Relaxed structures: GeSSe

In a sheet of GeSSe, every Ge atom was replaced by Si, Sn or Hf. Each began in the structure of GeSSe, and the atoms and the in-plane lattice relaxed within its symmetry.

A sheet of SiSSe, held on the lattice of GeSSe, relaxed in PBE (VASP):
3
Lattice="3.5402 0 0 -1.7701 3.0659 0 0 0 15.9025" pbc="T T F"
Se 0 0 6.6
Si 1.77 1.022 8.024
S 0 2.044 9.298
